Relaxed structures: InB3P4

In InB3P4 at 3 GPa, every In atom was replaced by Sc or Sb. Each began in the structure of InB3P4, and the atoms and the lattice relaxed at 3 GPa within its symmetry.

InB3P4 (R3m), at 3 GPa, relaxed in PBE (VASP):
{"group": "R3m", "cell": {"a": 3.148, "c": 40.007}, "sites": [["B", "3a", 0, 0, 0.2675], ["B", "3a", 0, 0, 0.7322], ["B", "3a", 0, 0, 0], ["In", "3a", 0, 0, 0.4819], ["P", "3a", 0, 0, 0.2193], ["P", "3a", 0, 0, 0.4151], ["P", "3a", 0, 0, 0.6831], ["P", "3a", 0, 0, 0.951]]}

ScB3P4 (R3m), at 3 GPa, relaxed in PBE (VASP):
{"group": "R3m", "cell": {"a": 3.191, "c": 37.09}, "sites": [["B", "3a", 0, 0, 0.001], ["B", "3a", 0, 0, 0.2638], ["B", "3a", 0, 0, 0.7383], ["P", "3a", 0, 0, 0.0536], ["P", "3a", 0, 0, 0.3166], ["P", "3a", 0, 0, 0.5792], ["P", "3a", 0, 0, 0.7899], ["Sc", "3a", 0, 0, 0.5075]]}

SbB3P4 (R3m), at 3 GPa, relaxed in PBE (VASP):
{"group": "R3m", "cell": {"a": 3.168, "c": 39.755}, "sites": [["B", "3a", 0, 0, 0.2673], ["B", "3a", 0, 0, 0.7326], ["B", "3a", 0, 0, 0.9998], ["P", "3a", 0, 0, 0.0491], ["P", "3a", 0, 0, 0.3168], ["P", "3a", 0, 0, 0.5844], ["P", "3a", 0, 0, 0.7812], ["Sb", "3a", 0, 0, 0.5187]]}
